Relaxed structures: YPo

One point defect at a time was put into YPo: Y vacancy; Y-on-Po antisite. The perfect cell has 32 atoms. In each cell the atoms and the lattice relaxed.

YPo (Fm-3m), relaxed in r2SCAN:
{"group": "Fm-3m", "cell": {"a": 6.336}, "sites": [["Po", "4b", 0, 0, 0.5], ["Y", "4a", 0, 0, 0]]}

A neutral Y vacancy in YPo (Fm-3m), 32-atom cell, relaxed in r2SCAN:
{"group": "Im-3m", "cell": {"a": 12.638}, "sites": [["Po", "8c", 0.25, 0.25, 0.25], ["Po", "12d", 0, 0.25, 0.5], ["Po", "12e", 0, 0, 0.2423], ["Y", "6b", 0, 0, 0.5], ["Y", "24h", 0, 0.2517, 0.2517]]}

A neutral Y vacancy in YPo (Fm-3m), 32-atom cell, relaxed in PBEsol:
{"group": "Im-3m", "cell": {"a": 12.461}, "sites": [["Po", "8c", 0.25, 0.25, 0.25], ["Po", "12d", 0, 0.25, 0.5], ["Po", "12e", 0, 0, 0.239], ["Y", "6b", 0, 0, 0.5], ["Y", "24h", 0, 0.2513, 0.2513]]}

A neutral Y-on-Po antisite in YPo (Fm-3m), 32-atom cell, relaxed in r2SCAN:
{"group": "Im-3m", "cell": {"a": 12.715}, "sites": [["Po", "6b", 0, 0, 0.5], ["Po", "24h", 0, 0.2517, 0.2517], ["Y", "2a", 0, 0, 0], ["Y", "8c", 0.25, 0.25, 0.25], ["Y", "12d", 0, 0.25, 0.5], ["Y", "12e", 0, 0, 0.239]]}

A neutral Y-on-Po antisite in YPo (Fm-3m), 32-atom cell, relaxed in PBEsol:
{"group": "Im-3m", "cell": {"a": 12.532}, "sites": [["Po", "6b", 0, 0, 0.5], ["Po", "24h", 0, 0.2509, 0.2509], ["Y", "2a", 0, 0, 0], ["Y", "8c", 0.25, 0.25, 0.25], ["Y", "12d", 0, 0.25, 0.5], ["Y", "12e", 0, 0, 0.2463]]}
